Relaxed structures: InGaN2

In InGaN2, every In atom was replaced by Al, Sc, Y or Sb. Each began in the structure of InGaN2, and the atoms and the lattice relaxed within its symmetry.

InGaN2 (R-3m), relaxed in r2SCAN-L (VASP):
{"group": "R-3m", "cell": {"a": 3.154, "c": 15.519}, "sites": [["Ga", "3b", 0, 0, 0.5], ["In", "3a", 0, 0, 0], ["N", "6c", 0, 0, 0.2421]]}

InGaN2 (R-3m), relaxed in r2SCAN0 (VASP):
{"group": "R-3m", "cell": {"a": 3.117, "c": 15.344}, "sites": [["Ga", "3b", 0, 0, 0.5], ["In", "3a", 0, 0, 0], ["N", "6c", 0, 0, 0.2425]]}

InGaN2 (R-3m), relaxed in HSE06 (VASP):
{"group": "R-3m", "cell": {"a": 3.133, "c": 15.419}, "sites": [["Ga", "3b", 0, 0, 0.5], ["In", "3a", 0, 0, 0], ["N", "6c", 0, 0, 0.2425]]}

AlGaN2 (R-3m), relaxed in r2SCAN-L (VASP):
{"group": "R-3m", "cell": {"a": 2.924, "c": 14.344}, "sites": [["Al", "3a", 0, 0, 0], ["Ga", "3b", 0, 0, 0.5], ["N", "6c", 0, 0, 0.254]]}

ScGaN2 (R-3m), relaxed in r2SCAN-L (VASP):
{"group": "R-3m", "cell": {"a": 3.121, "c": 14.86}, "sites": [["Ga", "3b", 0, 0, 0.5], ["N", "6c", 0, 0, 0.2467], ["Sc", "3a", 0, 0, 0]]}

YGaN2 (R-3m), unstable to distortion according to a learned potential, relaxed in r2SCAN (VASP):
{"group": "R-3m", "cell": {"a": 3.286, "c": 15.371}, "sites": [["Ga", "3b", 0, 0, 0.5], ["N", "6c", 0, 0, 0.2422], ["Y", "3a", 0, 0, 0]]}

YGaN2 (R-3m), unstable to distortion according to a learned potential, relaxed in LDA (GPAW):
{"group": "R-3m", "cell": {"a": 3.249, "c": 15.092}, "sites": [["Ga", "3b", 0, 0, 0.5], ["N", "6c", 0, 0, 0.2429], ["Y", "3a", 0, 0, 0]]}

YGaN2 (R-3m), unstable to distortion according to a learned potential, relaxed in LAK (VASP):
{"group": "R-3m", "cell": {"a": 3.309, "c": 15.517}, "sites": [["Ga", "3b", 0, 0, 0.5], ["N", "6c", 0, 0, 0.242], ["Y", "3a", 0, 0, 0]]}

YGaN2 (R-3m), unstable to distortion according to a learned potential, relaxed in r2SCAN-L (VASP):
{"group": "R-3m", "cell": {"a": 3.291, "c": 15.336}, "sites": [["Ga", "3b", 0, 0, 0.5], ["N", "6c", 0, 0, 0.2425], ["Y", "3a", 0, 0, 0]]}

YGaN2 (R-3m), unstable to distortion according to a learned potential, relaxed in r2SCAN0 (VASP):
{"group": "R-3m", "cell": {"a": 3.26, "c": 15.326}, "sites": [["Ga", "3b", 0, 0, 0.5], ["N", "6c", 0, 0, 0.2419], ["Y", "3a", 0, 0, 0]]}

YGaN2 (R-3m), unstable to distortion according to a learned potential, relaxed in HSE06 (VASP):
{"group": "R-3m", "cell": {"a": 3.272, "c": 15.332}, "sites": [["Ga", "3b", 0, 0, 0.5], ["N", "6c", 0, 0, 0.2423], ["Y", "3a", 0, 0, 0]]}

SbGaN2 (R-3m), unstable to distortion according to a learned potential, relaxed in r2SCAN (VASP):
{"group": "R-3m", "cell": {"a": 3.244, "c": 16.267}, "sites": [["Ga", "3b", 0, 0, 0.5], ["N", "6c", 0, 0, 0.2364], ["Sb", "3a", 0, 0, 0]]}

SbGaN2 (R-3m), unstable to distortion according to a learned potential, relaxed in PBEsol (VASP):
{"group": "R-3m", "cell": {"a": 3.236, "c": 16.198}, "sites": [["Ga", "3b", 0, 0, 0.5], ["N", "6c", 0, 0, 0.2364], ["Sb", "3a", 0, 0, 0]]}

SbGaN2 (R-3m), unstable to distortion according to a learned potential, relaxed in r2SCAN-L (VASP):
{"group": "R-3m", "cell": {"a": 3.253, "c": 16.316}, "sites": [["Ga", "3b", 0, 0, 0.5], ["N", "6c", 0, 0, 0.236], ["Sb", "3a", 0, 0, 0]]}

SbGaN2 (R-3m), unstable to distortion according to a learned potential, relaxed in LDA (SIESTA):
{"group": "R-3m", "cell": {"a": 3.223, "c": 16.198}, "sites": [["Ga", "3b", 0, 0, 0.5], ["N", "6c", 0, 0, 0.2357], ["Sb", "3a", 0, 0, 0]]}

ScGaN2 (R-3m), held on the lattice of InGaN2, relaxed in r2SCAN (VASP):
{"group": "R-3m", "cell": {"a": 3.143, "c": 15.477}, "sites": [["Ga", "3b", 0, 0, 0.5], ["N", "6c", 0, 0, 0.2465], ["Sc", "3a", 0, 0, 0]]}

ScGaN2 (R-3m), held on the lattice of InGaN2, relaxed in PBEsol (VASP):
{"group": "R-3m", "cell": {"a": 3.138, "c": 15.452}, "sites": [["Ga", "3b", 0, 0, 0.5], ["N", "6c", 0, 0, 0.247], ["Sc", "3a", 0, 0, 0]]}

ScGaN2 (R-3m), held on the lattice of InGaN2, relaxed in r2SCAN-L (VASP):
{"group": "R-3m", "cell": {"a": 3.154, "c": 15.519}, "sites": [["Ga", "3b", 0, 0, 0.5], ["N", "6c", 0, 0, 0.247], ["Sc", "3a", 0, 0, 0]]}

ScGaN2 (R-3m), held on the lattice of InGaN2, relaxed in LDA (SIESTA):
{"group": "R-3m", "cell": {"a": 3.119, "c": 15.372}, "sites": [["Ga", "3b", 0, 0, 0.5], ["N", "6c", 0, 0, 0.2474], ["Sc", "3a", 0, 0, 0]]}
